Relaxed structures: In3GaAlP5

In In3GaAlP5, every P atom was replaced by N, As or Sb. Each began in the structure of In3GaAlP5, and the atoms and the lattice relaxed within its symmetry.

In3GaAlP5 (R3m), relaxed in r2SCAN:
{"group": "R3m", "cell": {"a": 4.049, "c": 49.811}, "sites": [["Al", "3a", 0, 0, 0.7978], ["Ga", "3a", 0, 0, 0.4025], ["In", "3a", 0, 0, 0.0032], ["In", "3a", 0, 0, 0.1971], ["In", "3a", 0, 0, 0.6001], ["P", "3a", 0, 0, 0.0546], ["P", "3a", 0, 0, 0.2481], ["P", "3a", 0, 0, 0.4502], ["P", "3a", 0, 0, 0.6512], ["P", "3a", 0, 0, 0.8451]]}

In3GaAlN5 (R3m), relaxed in r2SCAN:
{"group": "R3m", "cell": {"a": 3.369, "c": 41.769}, "sites": [["Al", "3a", 0, 0, 0.2023], ["Ga", "3a", 0, 0, 0.5956], ["In", "3a", 0, 0, 0.4], ["In", "3a", 0, 0, 0.8046], ["In", "3a", 0, 0, 0.9954], ["N", "3a", 0, 0, 0.1579], ["N", "3a", 0, 0, 0.3487], ["N", "3a", 0, 0, 0.5489], ["N", "3a", 0, 0, 0.7533], ["N", "3a", 0, 0, 0.9434]]}

In3GaAlN5 (R3m), relaxed in PBEsol:
{"group": "R3m", "cell": {"a": 3.365, "c": 41.689}, "sites": [["Al", "3a", 0, 0, 0.7976], ["Ga", "3a", 0, 0, 0.4043], ["In", "3a", 0, 0, 0.0046], ["In", "3a", 0, 0, 0.1955], ["In", "3a", 0, 0, 0.6], ["N", "3a", 0, 0, 0.0566], ["N", "3a", 0, 0, 0.2467], ["N", "3a", 0, 0, 0.4512], ["N", "3a", 0, 0, 0.6513], ["N", "3a", 0, 0, 0.8423]]}

In3GaAlAs5 (R3m), relaxed in r2SCAN:
{"group": "R3m", "cell": {"a": 4.194, "c": 51.56}, "sites": [["Al", "3a", 0, 0, 0.7979], ["As", "3a", 0, 0, 0.0543], ["As", "3a", 0, 0, 0.2482], ["As", "3a", 0, 0, 0.4503], ["As", "3a", 0, 0, 0.6511], ["As", "3a", 0, 0, 0.8454], ["Ga", "3a", 0, 0, 0.4024], ["In", "3a", 0, 0, 0.003], ["In", "3a", 0, 0, 0.1973], ["In", "3a", 0, 0, 0.6001]]}

In3GaAlAs5 (R3m), relaxed in PBEsol:
{"group": "R3m", "cell": {"a": 4.184, "c": 51.4}, "sites": [["Al", "3a", 0, 0, 0.2022], ["As", "3a", 0, 0, 0.1545], ["As", "3a", 0, 0, 0.3489], ["As", "3a", 0, 0, 0.5498], ["As", "3a", 0, 0, 0.7517], ["As", "3a", 0, 0, 0.9457], ["Ga", "3a", 0, 0, 0.5978], ["In", "3a", 0, 0, 0.3999], ["In", "3a", 0, 0, 0.8027], ["In", "3a", 0, 0, 0.9969]]}

In3GaAlSb5 (R3m), relaxed in r2SCAN:
{"group": "R3m", "cell": {"a": 4.521, "c": 55.519}, "sites": [["Al", "3a", 0, 0, 0.798], ["Ga", "3a", 0, 0, 0.4018], ["In", "3a", 0, 0, 0.0027], ["In", "3a", 0, 0, 0.1977], ["In", "3a", 0, 0, 0.6002], ["Sb", "3a", 0, 0, 0.0538], ["Sb", "3a", 0, 0, 0.2486], ["Sb", "3a", 0, 0, 0.45], ["Sb", "3a", 0, 0, 0.6511], ["Sb", "3a", 0, 0, 0.8461]]}

In3GaAlSb5 (R3m), relaxed in PBEsol:
{"group": "R3m", "cell": {"a": 4.501, "c": 55.215}, "sites": [["Al", "3a", 0, 0, 0.2021], ["Ga", "3a", 0, 0, 0.5983], ["In", "3a", 0, 0, 0.3998], ["In", "3a", 0, 0, 0.8023], ["In", "3a", 0, 0, 0.9972], ["Sb", "3a", 0, 0, 0.1539], ["Sb", "3a", 0, 0, 0.3489], ["Sb", "3a", 0, 0, 0.5501], ["Sb", "3a", 0, 0, 0.7514], ["Sb", "3a", 0, 0, 0.9461]]}

In3GaAlAs5 (R3m), held on the lattice of In3GaAlP5, relaxed in r2SCAN:
{"group": "R3m", "cell": {"a": 4.049, "c": 49.812}, "sites": [["Al", "3a", 0, 0, 0.2026], ["As", "3a", 0, 0, 0.1551], ["As", "3a", 0, 0, 0.3488], ["As", "3a", 0, 0, 0.5497], ["As", "3a", 0, 0, 0.7519], ["As", "3a", 0, 0, 0.9453], ["Ga", "3a", 0, 0, 0.5977], ["In", "3a", 0, 0, 0.3997], ["In", "3a", 0, 0, 0.8028], ["In", "3a", 0, 0, 0.9965]]}

In3GaAlAs5 (R3m), held on the lattice of In3GaAlP5, relaxed in PBEsol:
{"group": "R3m", "cell": {"a": 4.034, "c": 49.598}, "sites": [["Al", "3a", 0, 0, 0.7973], ["As", "3a", 0, 0, 0.0548], ["As", "3a", 0, 0, 0.2481], ["As", "3a", 0, 0, 0.4503], ["As", "3a", 0, 0, 0.6512], ["As", "3a", 0, 0, 0.845], ["Ga", "3a", 0, 0, 0.4022], ["In", "3a", 0, 0, 0.0036], ["In", "3a", 0, 0, 0.1973], ["In", "3a", 0, 0, 0.6004]]}
